Relaxed structures: TiSiC2

In TiSiC2, every Ti atom was replaced by Nb or Hf. Each began in the structure of TiSiC2, and the atoms and the lattice relaxed within its symmetry.

NbSiC2 (P3m1), relaxed in PBEsol (GPAW):
{"group": "P3m1", "cell": {"a": 3.198, "c": 21.93}, "sites": [["C", "1a", 0, 0, 0.3525], ["C", "1a", 0, 0, 0.7165], ["C", "1a", 0, 0, 0.9629], ["C", "1b", "1/3", "2/3", 0.102], ["C", "1b", "1/3", "2/3", 0.603], ["C", "1c", "2/3", "1/3", 0.2147], ["C", "1c", "2/3", "1/3", 0.4661], ["C", "1c", "2/3", "1/3", 0.8289], ["Nb", "1a", 0, 0, 0.254], ["Nb", "1a", 0, 0, 0.8699], ["Nb", "1b", "1/3", "2/3", 0.0031], ["Nb", "1b", "1/3", "2/3", 0.5051], ["Si", "1a", 0, 0, 0.6283], ["Si", "1c", "2/3", "1/3", 0.1247], ["Si", "1c", "2/3", "1/3", 0.3771], ["Si", "1c", "2/3", "1/3", 0.7432]]}

HfSiC2 (P3m1), relaxed in PBEsol (GPAW):
{"group": "P3m1", "cell": {"a": 3.3, "c": 22.136}, "sites": [["C", "1a", 0, 0, 0.3536], ["C", "1a", 0, 0, 0.7165], ["C", "1a", 0, 0, 0.9636], ["C", "1b", "1/3", "2/3", 0.1024], ["C", "1b", "1/3", "2/3", 0.605], ["C", "1c", "2/3", "1/3", 0.2138], ["C", "1c", "2/3", "1/3", 0.4648], ["C", "1c", "2/3", "1/3", 0.8263], ["Hf", "1a", 0, 0, 0.2538], ["Hf", "1a", 0, 0, 0.8656], ["Hf", "1b", "1/3", "2/3", 0.0021], ["Hf", "1b", "1/3", "2/3", 0.5048], ["Si", "1a", 0, 0, 0.6298], ["Si", "1c", "2/3", "1/3", 0.1281], ["Si", "1c", "2/3", "1/3", 0.3791], ["Si", "1c", "2/3", "1/3", 0.7427]]}

HfSiC2 (P3m1), held on the lattice of TiSiC2, relaxed in PBEsol (GPAW):
{"group": "P3m1", "cell": {"a": 3.184, "c": 21.191}, "sites": [["C", "1a", 0, 0, 0.3548], ["C", "1a", 0, 0, 0.7163], ["C", "1a", 0, 0, 0.9636], ["C", "1b", "1/3", "2/3", 0.1037], ["C", "1b", "1/3", "2/3", 0.606], ["C", "1c", "2/3", "1/3", 0.2135], ["C", "1c", "2/3", "1/3", 0.4643], ["C", "1c", "2/3", "1/3", 0.8252], ["Hf", "1a", 0, 0, 0.2548], ["Hf", "1a", 0, 0, 0.8656], ["Hf", "1b", "1/3", "2/3", 0.0032], ["Hf", "1b", "1/3", "2/3", 0.5055], ["Si", "1a", 0, 0, 0.6289], ["Si", "1c", "2/3", "1/3", 0.1274], ["Si", "1c", "2/3", "1/3", 0.3782], ["Si", "1c", "2/3", "1/3", 0.741]]}
